Relaxed structures: TaCoSi

In TaCoSi, one Ta atom in 8 was replaced by V, Nb or Mo. All runs used one cell of 24 atoms, in which the atoms and the lattice relaxed.

V substituting for Ta in TaCoSi (F-43m), 1 in 8, relaxed in r2SCAN:
{"group": "F-43m", "cell": {"a": 11.137}, "sites": [["Co", "16e", 0.1224, 0.1224, 0.1224], ["Co", "16e", 0.1252, 0.1252, 0.6252], ["Si", "4c", 0.25, 0.25, 0.25], ["Si", "4d", 0.25, 0.25, 0.75], ["Si", "24f", 0, 0, 0.2477], ["Ta", "4b", 0, 0, 0.5], ["Ta", "24g", 0.0002, 0.25, 0.75], ["V", "4a", 0, 0, 0]]}

V substituting for Ta in TaCoSi (F-43m), 1 in 8, relaxed in PBEsol:
{"group": "F-43m", "cell": {"a": 11.103}, "sites": [["Co", "16e", 0.1224, 0.1224, 0.1224], ["Co", "16e", 0.1252, 0.1252, 0.6252], ["Si", "4c", 0.25, 0.25, 0.25], ["Si", "4d", 0.25, 0.25, 0.75], ["Si", "24f", 0, 0, 0.2475], ["Ta", "4b", 0, 0, 0.5], ["Ta", "24g", 0, 0.25, 0.75], ["V", "4a", 0, 0, 0]]}

V substituting for Ta in TaCoSi (F-43m), 1 in 8, relaxed in r2SCAN+rVV10:
{"group": "F-43m", "cell": {"a": 11.114}, "sites": [["Co", "16e", 0.1224, 0.1224, 0.1224], ["Co", "16e", 0.1252, 0.1252, 0.6252], ["Si", "4c", 0.25, 0.25, 0.25], ["Si", "4d", 0.25, 0.25, 0.75], ["Si", "24f", 0, 0, 0.2477], ["Ta", "4b", 0, 0, 0.5], ["Ta", "24g", 0.0002, 0.25, 0.75], ["V", "4a", 0, 0, 0]]}

Nb substituting for Ta in TaCoSi (F-43m), 1 in 8, relaxed in r2SCAN:
{"group": "F-43m", "cell": {"a": 11.186}, "sites": [["Co", "16e", 0.125, 0.125, 0.125], ["Co", "16e", 0.125, 0.125, 0.625], ["Nb", "4a", 0, 0, 0], ["Si", "4c", 0.25, 0.25, 0.25], ["Si", "4d", 0.25, 0.25, 0.75], ["Si", "24f", 0, 0, 0.2505], ["Ta", "4b", 0, 0, 0.5], ["Ta", "24g", 0, 0.25, 0.75]]}

Nb substituting for Ta in TaCoSi (F-43m), 1 in 8, relaxed in PBEsol:
{"group": "F-43m", "cell": {"a": 11.151}, "sites": [["Co", "16e", 0.1249, 0.1249, 0.1249], ["Co", "16e", 0.125, 0.125, 0.625], ["Nb", "4a", 0, 0, 0], ["Si", "4c", 0.25, 0.25, 0.25], ["Si", "4d", 0.25, 0.25, 0.75], ["Si", "24f", 0, 0, 0.2504], ["Ta", "4b", 0, 0, 0.5], ["Ta", "24g", 0, 0.25, 0.75]]}

Nb substituting for Ta in TaCoSi (F-43m), 1 in 8, relaxed in r2SCAN+rVV10:
{"group": "F-43m", "cell": {"a": 11.163}, "sites": [["Co", "16e", 0.1249, 0.1249, 0.1249], ["Co", "16e", 0.125, 0.125, 0.625], ["Nb", "4a", 0, 0, 0], ["Si", "4c", 0.25, 0.25, 0.25], ["Si", "4d", 0.25, 0.25, 0.75], ["Si", "24f", 0, 0, 0.2505], ["Ta", "4b", 0, 0, 0.5], ["Ta", "24g", 0, 0.25, 0.75]]}

Mo substituting for Ta in TaCoSi (F-43m), 1 in 8, spin-polarized, relaxed in r2SCAN:
{"group": "F-43m", "cell": {"a": 11.163}, "sites": [["Co", "16e", 0.123, 0.123, 0.123], ["Co", "16e", 0.1251, 0.1251, 0.6251], ["Mo", "4a", 0, 0, 0], ["Si", "4c", 0.25, 0.25, 0.25], ["Si", "4d", 0.25, 0.25, 0.75], ["Si", "24f", 0, 0, 0.2498], ["Ta", "4b", 0, 0, 0.5], ["Ta", "24g", 0.0003, 0.25, 0.75]]}

Mo substituting for Ta in TaCoSi (F-43m), 1 in 8, spin-polarized, relaxed in PBEsol:
{"group": "F-43m", "cell": {"a": 11.128}, "sites": [["Co", "16e", 0.123, 0.123, 0.123], ["Co", "16e", 0.1251, 0.1251, 0.6251], ["Mo", "4a", 0, 0, 0], ["Si", "4c", 0.25, 0.25, 0.25], ["Si", "4d", 0.25, 0.25, 0.75], ["Si", "24f", 0, 0, 0.2496], ["Ta", "4b", 0, 0, 0.5], ["Ta", "24g", 0.0002, 0.25, 0.75]]}

Mo substituting for Ta in TaCoSi (F-43m), 1 in 8, spin-polarized, relaxed in r2SCAN+rVV10:
{"group": "F-43m", "cell": {"a": 11.139}, "sites": [["Co", "16e", 0.123, 0.123, 0.123], ["Co", "16e", 0.1251, 0.1251, 0.6251], ["Mo", "4a", 0, 0, 0], ["Si", "4c", 0.25, 0.25, 0.25], ["Si", "4d", 0.25, 0.25, 0.75], ["Si", "24f", 0, 0, 0.2498], ["Ta", "4b", 0, 0, 0.5], ["Ta", "24g", 0.0003, 0.25, 0.75]]}
